Hexagonal FeRuSb from first principles

This crystal was modelled from MnRuAs (P-62m) by replacing Mn by Co, then replacing Co by Fe, then replacing As by Sb.

How was it computed?
PBE: plane-wave DFT, gave the structure
PET-OMat-S: machine-learned potential, relaxed for itself

Computing times, on virtual CPUs of a shared Intel Xeon (Granite Rapids) server
Method | k-points | One run
PBE | 6×6×9 | 3.2 min on 2 CPUs
PET-OMat-S | n/a | under 1 s on 1 CPU
One run is the wall time to compute the 9-atom cell from scratch, at fixed geometry with those k-points, plus any analysis of its bands, orbitals and charges, which differs between methods.

The cell's proportions changed by 37% as it relaxed. The density of states is a broadened average over interpolated bands, and can be 20% or more from the value at the Fermi level itself. Bulk FeRuSb was computed with parallel spins. At its relaxed geometry under PBE, one antiparallel start ends about 20 meV per magnetic atom higher, and no other order was tried.

Where are the atoms?
The crystal is hexagonal (P-62m). Its primitive cell in extended XYZ format, in Å:
9
Lattice="7.3963 0 0 -3.6982 6.4054 0 0 0 3.0318" pbc="T T T"
Fe 4.698 0 1.516
Fe 1.349 2.337 1.516
Fe -2.349 4.069 1.516
Sb 0 4.27 0
Sb 3.698 2.135 0
Sb 0 0 1.516
Ru -1.118 1.937 0
Ru 2.237 0 0
Ru 2.58 4.468 0

What is known of its stability?
At 0 K, PET-OMat-S finds it unstable against strain. In PBE it is unstable against its elements.

What does the calculation predict?
Property | Method and value
Formation energy (eV/atom) | PBE gives 0.247, PET-OMat-S gives 0.234
Spin moment per atom (μB) | PBE gives 0.98
Volume per atom (Å³) | PBE gives 15.96, PET-OMat-S gives 16.04
Density of states at E_F (states/eV per atom) | PBE gives 0.97

It has no band gap in PBE, and the states at the Fermi level are mainly Fe d and Ru d.